Relaxed structures: Fe2Si

In Fe2Si, a fraction x of the Fe atoms was replaced by Co. Every composition used one cell of 12 atoms with 8 of these sites, and the atoms and the lattice relaxed.

Fe2Si (P-3m1), spin-polarized, relaxed in PBEsol:
{"group": "P-3m1", "cell": {"a": 3.883, "c": 4.776}, "sites": [["Fe", "1a", 0, 0, 0], ["Fe", "1b", 0, 0, 0.5], ["Fe", "2d", "1/3", "2/3", 0.1773], ["Si", "2d", "1/3", "2/3", 0.6797]]}

FeCoSi (P-3m1), spin-polarized, relaxed in PBEsol:
{"group": "P-3m1", "cell": {"a": 3.899, "c": 4.807}, "sites": [["Co", "2d", "1/3", "2/3", 0.8214], ["Fe", "1a", 0, 0, 0], ["Fe", "1b", 0, 0, 0.5], ["Si", "2d", "1/3", "2/3", 0.318]]}

FeCoSi (P-3m1), spin-polarized, relaxed in r2SCAN:
{"group": "P-3m1", "cell": {"a": 3.913, "c": 4.832}, "sites": [["Co", "2d", "1/3", "2/3", 0.1701], ["Fe", "1a", 0, 0, 0], ["Fe", "1b", 0, 0, 0.5], ["Si", "2d", "1/3", "2/3", 0.6737]]}

Co2Si (P63/mmc), relaxed in PBEsol:
{"group": "P6_3/mmc", "cell": {"a": 3.847, "c": 4.829}, "sites": [["Co", "2a", 0, 0, 0], ["Co", "2d", "1/3", "2/3", 0.75], ["Si", "2c", "1/3", "2/3", 0.25]]}
